Relaxed structures from a DFT study of interstitial Mo in AlN (P63mc)

They can include metastable forms and reference structures, such as a clean host or a free molecule. Learned potentials proposed many of the starting structures, and made any amorphous part.

A periodic cell (Al32MoN32, charge +4), relaxed in r2SCAN:
65
Lattice="7.7677 2.6908 -4.9791 -1.5535 8.0724 -4.9791 7.7677 2.6908 4.9791" pbc="T T T"
Mo 6.635 10.534 -9.02
N 4.744 9.883 -8.109
N 7.74 9.899 -7.788
Al 3.104 8.964 -7.459
Al 6.083 8.791 -7.225
N 4.694 6.282 -5.562
N 7.76 6.413 -5.605
N 3.109 8.979 -5.571
N 10.772 11.626 -5.606
N 9.319 8.987 -5.502
N 6.191 8.993 -5.411
Al 7.739 4.696 -5.129
Al 12.245 12.505 -5.126
Al 4.662 4.5 -4.957
Al 3.133 7.172 -4.987
Al 9.348 7.184 -4.983
Al 10.894 9.866 -4.981
Al 6.195 7.175 -4.919
Al 4.611 9.911 -4.922
Al 7.781 9.877 -4.909
N 7.806 4.428 -3.131
N 1.565 4.52 -3.09
N 4.67 4.496 -3.072
N 10.884 4.504 -3.077
N 9.348 7.12 -3.107
N 3.096 7.172 -3.088
N 12.443 7.183 -3.069
N 10.951 9.897 -3.105
N 13.985 9.873 -3.076
N 6.22 7.151 -3.048
N 4.62 9.886 -3.03
N 7.801 9.864 -2.913
Al 6.128 8.935 -2.587
Al 9.5 8.883 -2.614
Al 3.123 3.623 -2.475
Al 0.015 3.653 -2.516
Al 4.653 6.273 -2.475
Al 7.788 6.308 -2.481
Al 10.92 6.29 -2.479
Al 3.071 8.95 -2.517
Al 12.456 8.949 -2.478
Al 6.17 3.628 -2.431
Al 1.638 6.246 -2.412
Al 9.423 3.815 -2.248
Al 7.908 9.798 -0.955
N 9.442 8.92 -0.712
N 1.506 0.907 -0.602
N 3.11 3.598 -0.591
N 6.211 3.603 -0.567
N 4.668 6.3 -0.591
N 7.78 6.295 -0.594
N 10.902 6.273 -0.583
N 6.192 9.024 -0.6
N 14.036 6.266 -0.544
N 9.303 3.624 -0.433
Al 3.117 1.823 0.011
Al 4.653 4.509 0.012
Al 6.214 7.171 0.013
Al 9.354 7.186 -0.01
Al 7.716 4.529 0.056
Al 10.883 4.527 0.059
N 7.745 4.536 1.947
N 10.912 4.518 1.93
Al 9.322 3.705 2.39
Al 6.208 3.609 2.502

A periodic cell (Al32MoN32, charge +4, atomic moments summing to 1.7 μB), relaxed in r2SCAN:
65
Lattice="7.7677 2.6908 -4.9791 -1.5535 8.0724 -4.9791 7.7677 2.6908 4.9791" pbc="T T T"
Mo 6.444 10.631 -9.059
N 4.724 9.881 -8.081
N 7.702 9.904 -7.824
Al 3.1 8.951 -7.445
Al 6.17 8.818 -7.244
N 4.692 6.267 -5.556
N 7.754 6.416 -5.612
N 3.104 8.964 -5.559
N 10.749 11.604 -5.611
N 9.306 8.979 -5.506
N 6.184 8.986 -5.408
Al 7.736 4.706 -5.166
Al 12.221 12.475 -5.165
Al 3.13 7.156 -4.979
Al 9.339 7.182 -4.982
Al 10.878 9.848 -4.982
Al 4.65 4.491 -4.948
Al 6.186 7.173 -4.919
Al 4.608 9.894 -4.919
Al 7.772 9.864 -4.902
N 7.787 4.423 -3.102
N 1.555 4.516 -3.086
N 4.65 4.492 -3.065
N 10.865 4.486 -3.075
N 9.334 7.109 -3.105
N 3.08 7.159 -3.086
N 12.424 7.178 -3.051
N 10.939 9.889 -3.105
N 13.976 9.875 -3.075
N 6.21 7.137 -3.044
N 4.611 9.872 -3.019
N 7.793 9.852 -2.9
Al 6.126 8.919 -2.584
Al 9.493 8.87 -2.606
Al 3.101 3.616 -2.47
Al 0.004 3.653 -2.526
Al 4.633 6.27 -2.47
Al 7.78 6.294 -2.466
Al 10.899 6.266 -2.472
Al 3.053 8.934 -2.526
Al 12.451 8.955 -2.472
Al 6.123 3.641 -2.385
Al 1.576 6.266 -2.433
Al 9.43 3.702 -2.265
Al 7.921 9.779 -0.939
N 9.445 8.899 -0.701
N 1.505 0.878 -0.597
N 3.097 3.582 -0.584
N 4.661 6.292 -0.584
N 7.771 6.285 -0.58
N 10.901 6.258 -0.577
N 6.207 9.022 -0.597
N 6.194 3.6 -0.538
N 14.036 6.248 -0.538
N 9.292 3.606 -0.43
Al 3.113 1.803 0.018
Al 4.63 4.503 0.032
Al 6.21 7.167 0.018
Al 9.35 7.166 -0.001
Al 7.718 4.517 0.06
Al 10.863 4.512 0.06
N 10.907 4.509 1.935
N 7.739 4.525 1.96
Al 9.321 3.69 2.395
Al 6.194 3.6 2.491

A periodic cell (Al32MoN32, charge +2, atomic moments summing to 1.7 μB), relaxed in r2SCAN:
65
Lattice="7.7677 2.6908 -4.9791 -1.5535 8.0724 -4.9791 7.7677 2.6908 4.9791" pbc="T T T"
Mo 6.435 10.645 -9.157
N 4.674 9.838 -8.054
N 7.746 9.896 -7.738
Al 3.116 8.962 -7.441
Al 6.207 8.883 -7.283
N 4.694 6.276 -5.56
N 7.769 6.427 -5.617
N 10.764 11.612 -5.615
N 3.108 8.968 -5.549
N 9.328 8.982 -5.498
N 6.185 8.986 -5.418
Al 7.794 4.726 -5.092
Al 12.251 12.44 -5.09
Al 4.677 4.494 -4.954
Al 3.131 7.166 -4.974
Al 9.357 7.197 -4.981
Al 10.888 9.851 -4.981
Al 6.198 7.185 -4.934
Al 4.623 9.9 -4.94
Al 7.775 9.879 -4.946
N 1.58 4.516 -3.082
N 4.679 4.491 -3.071
N 7.813 4.51 -3.077
N 10.875 4.497 -3.07
N 6.223 7.142 -3.062
N 9.348 7.138 -3.1
N 3.108 7.163 -3.081
N 12.445 7.183 -3.057
N 10.935 9.887 -3.1
N 13.987 9.886 -3.07
N 4.62 9.886 -3.047
N 7.791 9.869 -2.902
Al 6.133 8.925 -2.577
Al 9.464 8.904 -2.594
Al 3.131 3.619 -2.473
Al 0.016 3.655 -2.527
Al 4.659 6.268 -2.473
Al 7.794 6.298 -2.463
Al 10.907 6.278 -2.477
Al 3.07 8.947 -2.526
Al 12.461 8.969 -2.477
Al 6.197 3.614 -2.449
Al 1.563 6.29 -2.447
Al 9.407 3.662 -2.303
Al 7.883 9.816 -0.843
N 1.56 0.983 -0.658
N 6.159 8.943 -0.659
N 9.435 8.921 -0.694
N 3.124 3.602 -0.582
N 6.217 3.602 -0.572
N 4.67 6.283 -0.582
N 7.785 6.303 -0.572
N 10.91 6.277 -0.581
N 14.049 6.257 -0.539
N 9.307 3.631 -0.439
Al 3.12 1.815 0.016
Al 4.665 4.5 0.02
Al 7.734 4.525 0.038
Al 10.873 4.52 0.045
Al 6.218 7.177 0.016
Al 9.357 7.185 0.005
N 7.746 4.535 1.931
N 10.922 4.519 1.917
Al 9.333 3.704 2.403
Al 6.22 3.601 2.506

A periodic cell (Al32MoN32), relaxed in r2SCAN:
65
Lattice="7.7677 2.6908 -4.9791 -1.5535 8.0724 -4.9791 7.7677 2.6908 4.9791" pbc="T T T"
N 4.489 9.785 -8.067
N 7.941 9.772 -8.066
Al 3.052 8.931 -7.411
Al 6.209 8.992 -7.402
N 7.776 6.433 -5.617
N 10.745 11.578 -5.618
N 4.704 6.274 -5.534
N 3.094 8.952 -5.507
N 6.199 9.001 -5.518
N 9.333 8.964 -5.524
Al 7.76 4.74 -5.037
Al 12.203 12.439 -5.039
Al 4.663 4.485 -4.918
Al 3.166 7.157 -4.944
Al 6.212 7.224 -4.939
Al 9.349 7.196 -4.946
Al 10.872 9.835 -4.946
Al 4.644 9.878 -4.938
Al 7.769 9.867 -4.949
Mo 7.769 2.695 -4.065
N 1.606 4.461 -3.061
N 7.756 4.676 -3.085
N 3.156 7.145 -3.062
N 9.338 7.18 -3.06
N 10.881 9.852 -3.06
N 4.669 4.482 -3.027
N 10.857 4.487 -3.045
N 6.22 7.221 -3.04
N 12.424 7.18 -3.038
N 4.639 9.874 -3.028
N 7.771 9.866 -3.033
N 13.973 9.885 -3.044
Al 0.011 3.641 -2.517
Al 3.134 3.559 -2.451
Al 4.7 6.273 -2.451
Al 10.876 6.269 -2.454
Al 3.068 8.936 -2.518
Al 9.353 8.952 -2.515
Al 12.439 8.975 -2.455
Al 6.225 3.582 -2.419
Al 9.302 3.583 -2.424
Al 1.627 6.238 -2.443
Al 7.774 6.348 -2.431
Al 6.203 8.993 -2.446
N 3.115 3.583 -0.553
N 10.901 6.246 -0.555
N 4.67 6.277 -0.553
N 9.462 8.89 -0.639
N 1.563 0.904 -0.545
N 6.204 3.595 -0.533
N 9.287 3.588 -0.539
N 7.777 6.301 -0.527
N 13.969 6.287 -0.542
N 6.213 8.962 -0.545
Al 7.996 9.739 -0.054
Al 4.656 4.489 0.043
Al 7.75 4.496 0.041
Al 10.832 4.465 0.041
Al 9.368 7.137 0.035
Al 3.102 1.797 0.056
Al 6.21 7.183 0.056
N 10.839 4.46 1.939
N 7.751 4.503 1.952
Al 6.202 3.596 2.532
Al 9.296 3.588 2.532

A periodic cell (Al32MoN32, charge +6), relaxed in r2SCAN:
65
Lattice="7.7677 2.6908 -4.9791 -1.5535 8.0724 -4.9791 7.7677 2.6908 4.9791" pbc="T T T"
Al 6.214 8.825 -8.319
N 4.732 9.912 -8.056
N 7.691 9.913 -8.038
Al 3.137 8.957 -7.462
Mo 6.226 10.736 -6.405
N 4.666 6.344 -5.6
N 3.148 8.967 -5.576
N 7.764 6.35 -5.544
N 9.336 8.964 -5.537
N 6.221 9.107 -5.479
N 10.812 11.631 -5.536
Al 7.762 4.576 -5.12
Al 12.346 12.53 -5.135
Al 3.109 7.183 -4.961
Al 9.358 7.175 -4.967
Al 10.896 9.836 -4.964
Al 6.202 7.149 -4.947
Al 4.513 9.766 -4.695
Al 7.954 9.768 -4.708
Al 6.075 3.674 -3.303
Al 9.445 3.67 -3.301
N 10.985 4.54 -3.167
N 4.542 4.555 -3.186
N 13.99 9.749 -3.175
N 7.763 4.417 -3.09
N 1.516 4.514 -3.076
N 3.063 7.198 -3.076
N 6.215 7.176 -3.052
N 9.33 7.157 -3.087
N 12.452 7.165 -3.076
N 10.898 9.874 -3.084
N 4.673 9.855 -2.868
N 7.788 9.857 -2.881
Al 3.074 3.624 -2.515
Al 4.611 6.291 -2.516
Al 7.795 6.264 -2.489
Al 10.875 6.277 -2.506
Al 12.435 8.977 -2.507
Al 0.005 3.658 -2.438
Al 1.547 6.283 -2.449
Al 3.05 8.931 -2.428
Al 6.233 8.916 -2.389
Al 9.412 8.919 -2.443
N 3.137 3.621 -0.636
N 4.644 6.236 -0.638
N 7.794 6.243 -0.605
N 10.822 6.247 -0.621
N 9.372 8.942 -0.572
N 6.346 3.505 -0.524
N 9.205 3.506 -0.52
N 1.597 0.923 -0.415
N 13.934 6.313 -0.429
N 6.214 8.92 -0.409
Al 3.237 1.885 -0.091
Al 6.204 7.005 -0.098
Al 12.268 7.271 -0.097
Al 7.852 9.825 -0.147
Al 4.626 4.505 0.002
Al 10.889 4.512 0.03
Al 9.315 7.173 0.018
Al 7.792 4.656 0.266
N 10.878 4.485 1.925
N 7.787 4.483 2.095
Al 6.183 3.614 2.579
Al 9.376 3.604 2.588

A periodic cell (Al32MoN32, charge +1, atomic moments summing to 0.8 μB), relaxed in r2SCAN:
65
Lattice="7.7677 2.6908 -4.9791 -1.5535 8.0724 -4.9791 7.7677 2.6908 4.9791" pbc="T T T"
N 4.572 9.832 -8.021
N 7.874 9.822 -8.019
Al 6.22 8.921 -7.401
Al 3.08 8.95 -7.424
N 4.713 6.285 -5.551
N 7.783 6.441 -5.62
N 10.757 11.591 -5.619
N 3.111 8.966 -5.528
N 6.21 9.006 -5.528
N 9.335 8.978 -5.541
Al 7.773 4.744 -5.089
Al 12.221 12.448 -5.087
Al 3.177 7.171 -4.962
Al 9.359 7.211 -4.961
Al 10.878 9.841 -4.961
Al 7.78 9.876 -4.957
Al 4.666 4.498 -4.946
Al 6.217 7.229 -4.944
Al 4.655 9.887 -4.95
Mo 7.779 2.699 -4.103
N 1.595 4.487 -3.079
N 4.654 4.506 -3.056
N 10.889 4.507 -3.072
N 3.141 7.164 -3.079
N 6.23 7.209 -3.051
N 9.345 7.178 -3.075
N 12.438 7.187 -3.051
N 10.899 9.87 -3.075
N 13.984 9.868 -3.072
N 7.768 4.603 -3.042
N 4.658 9.878 -3.037
N 7.789 9.871 -3.04
Al 0.022 3.638 -2.53
Al 3.123 3.585 -2.468
Al 1.612 6.261 -2.456
Al 4.687 6.292 -2.468
Al 10.894 6.285 -2.47
Al 3.089 8.95 -2.529
Al 6.222 8.99 -2.475
Al 9.371 8.957 -2.529
Al 12.446 8.975 -2.47
Al 6.165 3.632 -2.418
Al 9.381 3.632 -2.422
Al 7.786 6.336 -2.446
N 1.57 0.91 -0.561
N 3.121 3.598 -0.572
N 4.673 6.287 -0.573
N 10.911 6.255 -0.572
N 13.988 6.292 -0.559
N 9.472 8.899 -0.643
N 6.225 8.974 -0.562
N 6.211 3.606 -0.544
N 9.302 3.598 -0.549
N 7.787 6.302 -0.549
Al 8 9.749 -0.112
Al 3.122 1.813 0.026
Al 4.66 4.502 0.034
Al 7.762 4.504 0.029
Al 10.844 4.481 0.036
Al 9.374 7.142 0.017
Al 6.22 7.178 0.026
N 7.771 4.506 1.942
N 10.868 4.48 1.929
Al 6.217 3.603 2.506
Al 9.322 3.595 2.505

A periodic cell (Al32MoN32, charge +3, atomic moments summing to 0.8 μB), relaxed in r2SCAN:
65
Lattice="7.7677 2.6908 -4.9791 -1.5535 8.0724 -4.9791 7.7677 2.6908 4.9791" pbc="T T T"
Mo 6.498 10.62 -9.095
N 4.7 9.865 -8.069
N 7.718 9.912 -7.792
Al 3.115 8.964 -7.449
Al 6.168 8.841 -7.268
N 4.696 6.278 -5.559
N 7.766 6.415 -5.612
N 3.113 8.971 -5.56
N 10.767 11.617 -5.612
N 9.317 8.988 -5.504
N 6.195 8.989 -5.422
Al 7.78 4.709 -5.105
Al 12.251 12.458 -5.105
Al 4.671 4.496 -4.954
Al 3.132 7.167 -4.979
Al 9.351 7.193 -4.984
Al 10.888 9.857 -4.983
Al 6.199 7.18 -4.929
Al 4.623 9.902 -4.935
Al 7.778 9.878 -4.913
N 1.568 4.525 -3.084
N 4.671 4.496 -3.071
N 7.802 4.477 -3.089
N 10.88 4.502 -3.076
N 6.219 7.145 -3.056
N 9.348 7.129 -3.105
N 3.093 7.168 -3.083
N 12.447 7.182 -3.055
N 10.942 9.892 -3.105
N 13.985 9.878 -3.076
N 4.624 9.883 -3.041
N 7.797 9.866 -2.903
Al 6.131 8.925 -2.58
Al 9.484 8.892 -2.602
Al 3.122 3.626 -2.474
Al 0.015 3.652 -2.524
Al 4.65 6.272 -2.474
Al 7.791 6.3 -2.469
Al 10.912 6.283 -2.476
Al 3.072 8.95 -2.524
Al 12.458 8.961 -2.476
Al 6.172 3.628 -2.425
Al 1.577 6.281 -2.432
Al 9.423 3.717 -2.29
Al 7.898 9.807 -0.9
N 9.438 8.92 -0.702
N 1.544 0.942 -0.637
N 3.116 3.6 -0.585
N 6.213 3.604 -0.56
N 4.669 6.291 -0.585
N 7.784 6.298 -0.58
N 10.908 6.274 -0.58
N 6.184 8.982 -0.635
N 14.056 6.251 -0.528
N 9.308 3.621 -0.444
Al 3.125 1.816 0.012
Al 4.657 4.504 0.022
Al 7.731 4.524 0.044
Al 6.218 7.174 0.011
Al 9.356 7.186 -0.001
Al 10.877 4.521 0.05
N 7.748 4.533 1.938
N 10.918 4.521 1.924
Al 9.332 3.706 2.398
Al 6.219 3.601 2.506

A periodic cell (Al32MoN32, charge +3, atomic moments summing to 2.6 μB), relaxed in r2SCAN:
65
Lattice="7.7677 2.6908 -4.9791 -1.5535 8.0724 -4.9791 7.7677 2.6908 4.9791" pbc="T T T"
Mo 6.421 10.659 -9.14
N 4.713 9.873 -8.074
N 7.74 9.899 -7.769
Al 3.123 8.965 -7.445
Al 6.218 8.874 -7.259
N 4.702 6.276 -5.558
N 7.769 6.434 -5.619
N 3.113 8.97 -5.555
N 10.756 11.607 -5.619
N 9.326 8.983 -5.505
N 6.189 8.992 -5.404
Al 7.757 4.729 -5.148
Al 12.227 12.469 -5.147
Al 4.664 4.5 -4.95
Al 3.141 7.165 -4.978
Al 9.356 7.195 -4.984
Al 10.889 9.852 -4.984
Al 6.198 7.186 -4.925
Al 4.62 9.9 -4.927
Al 7.783 9.874 -4.929
N 1.577 4.517 -3.088
N 4.666 4.498 -3.066
N 7.803 4.461 -3.095
N 10.868 4.49 -3.07
N 6.225 7.143 -3.051
N 9.346 7.122 -3.105
N 3.106 7.164 -3.087
N 12.437 7.188 -3.054
N 10.948 9.897 -3.104
N 13.989 9.895 -3.07
N 4.62 9.884 -3.029
N 7.805 9.861 -2.901
Al 6.137 8.928 -2.585
Al 9.494 8.887 -2.61
Al 3.119 3.622 -2.47
Al 0.017 3.665 -2.532
Al 1.567 6.288 -2.456
Al 4.652 6.276 -2.47
Al 7.794 6.291 -2.467
Al 10.907 6.27 -2.475
Al 3.062 8.941 -2.531
Al 12.466 8.972 -2.475
Al 6.154 3.639 -2.404
Al 9.421 3.657 -2.279
Al 7.921 9.794 -0.908
N 9.453 8.91 -0.704
N 1.539 0.923 -0.627
N 3.115 3.591 -0.582
N 4.676 6.296 -0.582
N 7.785 6.298 -0.576
N 10.913 6.269 -0.58
N 6.199 8.992 -0.628
N 6.209 3.607 -0.547
N 14.041 6.261 -0.544
N 9.304 3.624 -0.424
Al 3.121 1.807 0.02
Al 4.649 4.509 0.028
Al 6.225 7.181 0.021
Al 9.362 7.177 0
Al 7.733 4.528 0.052
Al 10.872 4.519 0.054
N 7.747 4.536 1.949
N 10.923 4.517 1.928
Al 9.333 3.699 2.395
Al 6.209 3.608 2.494

A periodic cell (Al32MoN32, charge +5, atomic moments summing to 0.9 μB), relaxed in r2SCAN:
65
Lattice="7.7677 2.6908 -4.9791 -1.5535 8.0724 -4.9791 7.7677 2.6908 4.9791" pbc="T T T"
Mo 6.562 10.578 -8.994
N 4.777 9.902 -8.123
N 7.735 9.902 -7.843
Al 6.094 8.777 -7.207
N 4.702 6.283 -5.562
N 7.763 6.42 -5.607
N 3.114 8.979 -5.571
N 10.765 11.62 -5.607
N 9.321 8.987 -5.508
N 6.195 8.997 -5.402
Al 7.714 4.7 -5.19
Al 12.23 12.521 -5.19
Al 4.655 4.505 -4.956
Al 3.141 7.168 -4.987
Al 9.349 7.183 -4.984
Al 10.898 9.865 -4.984
Al 6.197 7.172 -4.911
Al 4.61 9.912 -4.914
Al 7.79 9.87 -4.903
N 7.81 4.39 -3.144
N 1.566 4.519 -3.092
N 4.665 4.499 -3.071
N 10.882 4.497 -3.077
N 9.348 7.112 -3.109
N 3.097 7.172 -3.092
N 12.434 7.189 -3.071
N 10.958 9.901 -3.108
N 13.99 9.878 -3.077
N 6.221 7.154 -3.04
N 4.619 9.885 -3.015
N 7.805 9.861 -2.911
Al 6.132 8.937 -2.6
Al 9.519 8.873 -2.616
Al 3.117 3.623 -2.472
Al 0.018 3.661 -2.52
Al 4.65 6.278 -2.473
Al 7.788 6.323 -2.476
Al 10.921 6.285 -2.477
Al 3.066 8.942 -2.52
Al 12.461 8.951 -2.477
Al 10.861 11.646 -2.475
Al 6.139 3.647 -2.4
Al 1.646 6.241 -2.418
Al 9.441 3.812 -2.228
Al 7.941 9.783 -0.983
N 9.457 8.909 -0.711
N 1.483 0.859 -0.566
N 3.104 3.587 -0.59
N 6.207 3.608 -0.552
N 4.674 6.307 -0.591
N 7.778 6.293 -0.593
N 10.906 6.266 -0.582
N 14.027 6.27 -0.555
N 6.226 9.074 -0.566
N 9.301 3.616 -0.422
Al 3.122 1.817 0.017
Al 4.639 4.514 0.016
Al 6.216 7.175 0.017
Al 9.36 7.177 -0.009
Al 7.717 4.53 0.065
Al 10.883 4.527 0.068
N 10.912 4.515 1.94
N 7.746 4.536 1.963
Al 9.322 3.699 2.379
Al 6.195 3.616 2.488

A periodic cell (Al32MoN32, charge +5, atomic moments summing to 0.9 μB), relaxed in r2SCAN:
65
Lattice="7.7677 2.6908 -4.9791 -1.5535 8.0724 -4.9791 7.7677 2.6908 4.9791" pbc="T T T"
N 4.664 9.908 -8.092
N 7.754 9.871 -8.044
Al 6.177 8.965 -7.54
Al 3.208 9.068 -7.376
N 6.08 8.929 -5.65
N 4.622 6.334 -5.625
N 7.742 6.325 -5.592
N 10.866 11.609 -5.569
N 3.068 9.015 -5.52
N 9.315 9.09 -5.532
Al 7.574 9.726 -5.166
Al 11.057 9.728 -5.159
Al 7.727 4.544 -4.983
Al 4.743 4.601 -4.978
Al -0.025 7.216 -4.968
Al 3.096 7.204 -4.974
Al 6.18 7.18 -5.01
Al 9.283 7.207 -5.022
Al 4.637 9.905 -4.975
Al 12.475 12.609 -4.982
Al 9.306 10.79 -4.001
N 12.43 7.251 -3.15
N 7.829 9.959 -3.173
N 10.784 9.954 -3.171
N 1.546 4.511 -3.052
N 4.65 4.489 -3.115
N 7.749 4.52 -3.092
N 3.121 7.179 -3.075
N 6.234 7.224 -3.122
N 9.283 7.218 -3.128
N 4.677 9.916 -3.086
N 13.96 9.897 -3.146
N 10.872 4.538 -2.863
Al 10.871 6.44 -2.721
Al 9.233 3.569 -2.581
Al 4.71 6.285 -2.565
Al 3.192 8.947 -2.583
Al -0.043 3.634 -2.498
Al 3.104 3.612 -2.524
Al 6.215 3.617 -2.509
Al 1.559 6.317 -2.515
Al 7.755 6.298 -2.511
Al 6.214 8.996 -2.515
Al 12.435 9.024 -2.535
Al 9.296 8.9 -2.4
N 4.78 6.237 -0.686
N 9.326 3.531 -0.574
N 3.098 3.606 -0.591
N 6.24 3.585 -0.619
Mo 10.866 4.737 -0.577
N 7.818 6.29 -0.611
N 13.954 6.304 -0.619
N 10.859 6.541 -0.65
N 6.227 9.003 -0.627
N 9.294 9.031 -0.569
N 1.532 0.948 -0.537
Al 4.707 4.479 -0.067
Al 3.081 1.833 0.013
Al 7.712 4.531 0.022
Al 6.256 7.198 -0.049
Al 9.222 7.289 0.062
N 10.861 4.425 1.766
N 7.731 4.535 1.894
Al 6.186 3.64 2.47
Al 9.191 3.69 2.587

A periodic cell (Al32MoN32, charge +4, atomic moments summing to 1.7 μB), relaxed in r2SCAN:
65
Lattice="7.7677 2.6908 -4.9791 -1.5535 8.0724 -4.9791 7.7677 2.6908 4.9791" pbc="T T T"
N 4.664 9.909 -8.089
N 7.755 9.869 -8.052
Al 6.18 8.968 -7.542
Al 3.201 9.078 -7.359
N 6.086 8.929 -5.652
N 4.628 6.335 -5.626
N 7.742 6.328 -5.598
N 10.941 11.588 -5.607
N 3.07 9.014 -5.507
N 9.319 9.091 -5.531
Al 7.577 9.742 -5.165
Al 11.062 9.743 -5.158
Al 7.715 4.548 -4.984
Al 4.695 4.581 -4.988
Al -0.02 7.215 -4.968
Al 3.097 7.198 -4.978
Al 6.18 7.18 -5.01
Al 9.292 7.205 -5.02
Al 4.641 9.906 -4.976
Al 12.475 12.606 -4.988
Al 9.308 10.826 -3.975
N 12.428 7.25 -3.155
N 7.836 9.964 -3.167
N 10.781 9.959 -3.165
N 1.544 4.515 -3.054
N 4.65 4.487 -3.116
N 7.738 4.526 -3.1
N 3.123 7.176 -3.084
N 6.23 7.225 -3.121
N 9.284 7.216 -3.136
N 4.688 9.917 -3.095
N 13.956 9.898 -3.147
N 10.871 4.537 -2.898
Al 9.228 3.574 -2.581
Al 4.706 6.278 -2.565
Al 10.87 6.447 -2.629
Al 3.194 8.951 -2.586
Al -0.039 3.639 -2.505
Al 3.101 3.607 -2.527
Al 6.209 3.621 -2.51
Al 1.559 6.316 -2.514
Al 7.76 6.302 -2.512
Al 6.221 9.001 -2.52
Al 12.432 9.019 -2.536
Al 9.298 8.894 -2.4
N 4.782 6.235 -0.683
N 10.856 6.562 -0.688
N 9.256 3.516 -0.615
N 3.095 3.611 -0.604
N 6.23 3.586 -0.62
Mo 10.872 4.656 -0.576
N 7.817 6.292 -0.611
N 13.947 6.307 -0.618
N 6.235 9.004 -0.633
N 9.294 9.03 -0.569
N 1.526 0.95 -0.526
Al 4.694 4.474 -0.062
Al 6.262 7.199 -0.052
Al 3.079 1.845 0.035
Al 7.713 4.527 0.017
Al 9.267 7.266 0.049
N 10.86 4.431 1.832
N 7.729 4.537 1.897
Al 6.181 3.64 2.47
Al 9.195 3.702 2.602

A periodic cell (Al32MoN32, charge +4), relaxed in r2SCAN:
65
Lattice="7.7677 2.6908 -4.9791 -1.5535 8.0724 -4.9791 7.7677 2.6908 4.9791" pbc="T T T"
N 4.658 9.903 -8.087
N 7.752 9.875 -8.044
Al 6.178 8.969 -7.54
Al 3.189 9.068 -7.379
N 4.629 6.345 -5.621
N 7.739 6.315 -5.594
N 6.085 8.927 -5.647
N 10.858 11.565 -5.556
N 3.069 9.009 -5.528
N 9.318 9.068 -5.543
Al 7.582 9.727 -5.159
Al 11.057 9.724 -5.157
Al 7.728 4.532 -4.976
Al 4.738 4.608 -4.974
Al -0.037 7.222 -4.962
Al 3.091 7.207 -4.971
Al 6.185 7.183 -5.006
Al 9.285 7.201 -5.027
Al 4.631 9.892 -4.967
Al 12.436 12.584 -4.983
Al 9.312 10.848 -4.06
N 12.435 7.251 -3.157
N 7.841 9.96 -3.174
N 10.775 9.951 -3.171
N 1.544 4.512 -3.052
N 4.654 4.49 -3.108
N 7.757 4.513 -3.084
N 3.119 7.183 -3.076
N 6.237 7.221 -3.117
N 9.284 7.222 -3.138
N 4.67 9.905 -3.078
N 13.959 9.894 -3.144
N 10.872 4.531 -2.94
Al 10.872 6.425 -2.732
Al 4.705 6.288 -2.563
Al 3.103 3.602 -2.522
Al 6.22 3.611 -2.504
Al 9.261 3.58 -2.533
Al 1.557 6.318 -2.514
Al 7.767 6.295 -2.511
Al 3.162 8.958 -2.533
Al 6.219 9 -2.515
Al 12.425 9.022 -2.535
Al 9.297 8.914 -2.415
N 4.785 6.23 -0.685
N 10.858 6.634 -0.694
N 9.335 3.493 -0.566
N 3.102 3.603 -0.591
N 6.249 3.576 -0.613
Mo 10.863 4.837 -0.578
N 7.826 6.28 -0.609
N 13.944 6.297 -0.611
N 6.218 8.997 -0.625
N 9.282 9.042 -0.573
N 1.523 0.943 -0.545
Al 4.715 4.472 -0.067
Al 3.078 1.822 0.022
Al 7.75 4.504 0.022
Al 6.26 7.191 -0.048
Al 9.224 7.299 0.06
N 10.857 4.437 1.796
N 7.732 4.527 1.898
Al 6.183 3.631 2.474
Al 7.726 6.317 2.478
Al 9.206 3.689 2.584

A periodic cell (Al32MoN32, charge +6), relaxed in r2SCAN:
65
Lattice="7.7677 2.6908 -4.9791 -1.5535 8.0724 -4.9791 7.7677 2.6908 4.9791" pbc="T T T"
N 4.668 9.909 -8.076
N 7.761 9.848 -8.047
Al 6.181 8.959 -7.526
Al 3.225 9.074 -7.32
N 4.617 6.312 -5.624
N 7.735 6.332 -5.599
N 6.104 8.942 -5.641
N 10.842 11.65 -5.554
N 3.098 9.001 -5.451
N 9.318 9.077 -5.542
Al 7.611 9.71 -5.133
Al 11.029 9.708 -5.13
Al 4.719 4.571 -4.973
Al 7.696 4.569 -4.985
Al -0.02 7.176 -4.972
Al 3.097 7.167 -4.975
Al 6.171 7.181 -5.01
Al 9.272 7.204 -5.028
Al 4.674 9.924 -4.974
Al 12.498 12.637 -4.965
Al 9.312 10.9 -3.92
N 12.447 7.26 -3.151
N 7.837 9.986 -3.169
N 10.784 9.977 -3.168
N 1.553 4.501 -3.059
N 4.639 4.484 -3.111
N 7.719 4.543 -3.097
N 3.117 7.155 -3.074
N 6.217 7.233 -3.122
N 9.268 7.226 -3.133
N 4.699 9.933 -3.088
N 13.96 9.9 -3.142
N 10.87 4.541 -2.852
Al 10.871 6.497 -2.761
Al 9.18 3.547 -2.743
Al 3.239 8.922 -2.735
Al 4.709 6.274 -2.554
Al -0.039 3.643 -2.504
Al 3.101 3.603 -2.514
Al 6.199 3.623 -2.503
Al 1.56 6.292 -2.508
Al 7.737 6.317 -2.506
Al 6.223 9.001 -2.515
Al 12.443 9.031 -2.531
Al 9.296 8.909 -2.409
Mo 10.869 4.617 -0.847
N 4.767 6.252 -0.676
N 10.86 6.428 -0.656
N 3.099 3.624 -0.566
N 6.249 3.597 -0.617
N 9.352 3.574 -0.562
N 7.801 6.298 -0.615
N 13.951 6.31 -0.616
N 6.217 9.006 -0.631
N 9.301 9.004 -0.575
N 1.512 0.934 -0.469
Al 3.085 1.839 -0.102
Al 4.714 4.49 -0.067
Al 7.695 4.563 0.038
Al 6.247 7.207 -0.043
Al 9.235 7.25 0.056
N 7.738 4.538 1.906
N 10.864 4.421 1.966
Al 6.194 3.65 2.479
Al 9.179 3.699 2.642
